Relaxed structures: SrB2S4

In SrB2S4, every S atom was replaced by Se or Te. Each began in the structure of SrB2S4, and the atoms and the lattice relaxed within its symmetry.

SrB2S4 (Cccm), relaxed in revPBE0:
{"group": "Cccm", "cell": {"a": 5.213, "b": 10.387, "c": 10.418}, "sites": [["B", "8l", 0.0003, 0.2538, 0.5], ["S", "8k", 0.25, 0.25, 0.3629], ["S", "8l", 0.2438, 0.1127, 0], ["Sr", "4a", 0, 0, 0.25]]}

SrB2Se4 (Cccm), relaxed in PBEsol:
{"group": "Cccm", "cell": {"a": 5.495, "b": 10.555, "c": 10.59}, "sites": [["B", "8l", 0.0004, 0.2536, 0.5], ["Se", "8k", 0.25, 0.25, 0.3539], ["Se", "8l", 0.245, 0.1037, 0], ["Sr", "4a", 0, 0, 0.25]]}

SrB2Se4 (Cccm), relaxed in revPBE0:
{"group": "Cccm", "cell": {"a": 5.553, "b": 10.857, "c": 10.89}, "sites": [["B", "8l", 0.0004, 0.2542, 0.5], ["Se", "8k", 0.25, 0.25, 0.3587], ["Se", "8l", 0.2429, 0.1086, 0], ["Sr", "4a", 0, 0, 0.25]]}

SrB2Te4 (Cccm), relaxed in PBEsol:
{"group": "Cccm", "cell": {"a": 6.032, "b": 11.254, "c": 11.31}, "sites": [["B", "8l", 0.0005, 0.2544, 0.5], ["Sr", "4a", 0, 0, 0.25], ["Te", "8k", 0.25, 0.25, 0.3489], ["Te", "8l", 0.2438, 0.0986, 0]]}

SrB2Te4 (Cccm), relaxed in revPBE0:
{"group": "Cccm", "cell": {"a": 6.116, "b": 11.61, "c": 11.66}, "sites": [["B", "8l", 0.0005, 0.2554, 0.5], ["Sr", "4a", 0, 0, 0.25], ["Te", "8k", 0.25, 0.25, 0.3546], ["Te", "8l", 0.2407, 0.1045, 0]]}

SrB2Se4 (Cccm), held on the lattice of SrB2S4, relaxed in r2SCAN:
{"group": "Cccm", "cell": {"a": 5.201, "b": 10.262, "c": 10.291}, "sites": [["B", "8l", 0.0001, 0.2516, 0.5], ["Se", "8k", 0.25, 0.25, 0.3476], ["Se", "8l", 0.2479, 0.4029, 0], ["Sr", "4a", 0, 0, 0.25]]}

SrB2Se4 (Cccm), held on the lattice of SrB2S4, relaxed in PBEsol:
{"group": "Cccm", "cell": {"a": 5.169, "b": 10.114, "c": 10.143}, "sites": [["B", "8l", 0, 0.2511, 0.5], ["Se", "8k", 0.25, 0.25, 0.345], ["Se", "8l", 0.2466, 0.4056, 0], ["Sr", "4a", 0, 0, 0.25]]}

SrB2Se4 (Cccm), held on the lattice of SrB2S4, relaxed in revPBE0:
{"group": "Cccm", "cell": {"a": 5.213, "b": 10.387, "c": 10.418}, "sites": [["B", "8l", 0.0002, 0.2523, 0.5], ["Se", "8k", 0.25, 0.25, 0.3498], ["Se", "8l", 0.2496, 0.0993, 0], ["Sr", "4a", 0, 0, 0.25]]}
